Relaxed structures: CsTcCl6

One point defect at a time was put into CsTcCl6: Tc vacancy; Tc interstitial. The perfect cell has 32 atoms. Its lattice was held, and the atoms relaxed.

CsTcCl6 (R-3m), relaxed in r2SCAN+SOC:
{"group": "R-3m", "cell": {"a": 6.726, "c": 18.402}, "sites": [["Cl", "18h", 0.0086, 0.5043, 0.0945], ["Cs", "3a", 0, 0, 0], ["Tc", "3b", 0, 0, 0.5]]}

A neutral Tc vacancy in CsTcCl6 (R-3m), 32-atom cell, relaxed in r2SCAN:
{"group": "R-3m", "cell": {"a": 13.421, "c": 18.41}, "sites": [["Cl", "18h", 0.0735, 0.147, 0.5897], ["Cl", "18h", 0.0843, 0.1685, 0.7661], ["Cl", "36i", 0.0054, 0.2558, 0.9071], ["Cs", "3a", 0, 0, 0], ["Cs", "9e", 0, 0.5, 0], ["Tc", "9d", 0, 0.5, 0.5]]}

A neutral Tc vacancy in CsTcCl6 (R-3m), 32-atom cell, relaxed in PBEsol:
{"group": "R-3m", "cell": {"a": 13.183, "c": 18.158}, "sites": [["Cl", "18h", 0.0727, 0.1454, 0.5899], ["Cl", "18h", 0.0833, 0.1666, 0.7651], ["Cl", "36i", 0.0031, 0.2547, 0.9077], ["Cs", "3a", 0, 0, 0], ["Cs", "9e", 0, 0.5, 0], ["Tc", "9d", 0, 0.5, 0.5]]}

A neutral Tc vacancy in CsTcCl6 (R-3m), 32-atom cell, relaxed in r2SCAN+SOC:
{"group": "R-3m", "cell": {"a": 13.451, "c": 18.402}, "sites": [["Cl", "18h", 0.0733, 0.1466, 0.5899], ["Cl", "18h", 0.0843, 0.1687, 0.7663], ["Cl", "36i", 0.0058, 0.2562, 0.9072], ["Cs", "3a", 0, 0, 0], ["Cs", "9e", 0, 0.5, 0], ["Tc", "9d", 0, 0.5, 0.5]]}

A neutral Tc interstitial in CsTcCl6 (R-3m), 32-atom cell, relaxed in r2SCAN:
{"group": "R3m", "cell": {"a": 13.421, "c": 18.41}, "sites": [["Cl", "9b", 0.0788, 0.1575, 0.7611], ["Cl", "9b", 0.0817, 0.1635, 0.5735], ["Cl", "9b", 0.1628, 0.0814, 0.4285], ["Cl", "9b", 0.1764, 0.0882, 0.2392], ["Cl", "18c", 0.0762, 0.4025, 0.7615], ["Cl", "18c", 0.1019, 0.4347, 0.5708], ["Cs", "3a", 0, 0, 0.0676], ["Cs", "9b", 0.007, 0.5035, 0.984], ["Tc", "3a", 0, 0, 0.4999], ["Tc", "3a", 0, 0, 0.8357], ["Tc", "9b", 0.0056, 0.5028, 0.5004]]}

A neutral Tc interstitial in CsTcCl6 (R-3m), 32-atom cell, relaxed in PBEsol:
{"group": "R3m", "cell": {"a": 13.183, "c": 18.158}, "sites": [["Cl", "9b", 0.0787, 0.1573, 0.7611], ["Cl", "9b", 0.0828, 0.1655, 0.5749], ["Cl", "9b", 0.1647, 0.0823, 0.4287], ["Cl", "9b", 0.1744, 0.0872, 0.2403], ["Cl", "18c", 0.0761, 0.4051, 0.7604], ["Cl", "18c", 0.1047, 0.4358, 0.5699], ["Cs", "3a", 0, 0, 0.0676], ["Cs", "9b", 0.0074, 0.5037, 0.9848], ["Tc", "3a", 0, 0, 0.5009], ["Tc", "3a", 0, 0, 0.8375], ["Tc", "9b", 0.0041, 0.5021, 0.4999]]}

A neutral Tc interstitial in CsTcCl6 (R-3m), 32-atom cell, relaxed in r2SCAN+SOC:
{"group": "R3m", "cell": {"a": 13.451, "c": 18.402}, "sites": [["Cl", "9b", 0.0786, 0.1573, 0.7611], ["Cl", "9b", 0.0816, 0.1631, 0.5732], ["Cl", "9b", 0.1625, 0.0812, 0.4282], ["Cl", "9b", 0.1772, 0.0886, 0.2393], ["Cl", "18c", 0.0762, 0.4018, 0.7616], ["Cl", "18c", 0.1022, 0.4351, 0.571], ["Cs", "3a", 0, 0, 0.0692], ["Cs", "9b", 0.0068, 0.5034, 0.9833], ["Tc", "3a", 0, 0, 0.4995], ["Tc", "3a", 0, 0, 0.8358], ["Tc", "9b", 0.0063, 0.5031, 0.5005]]}
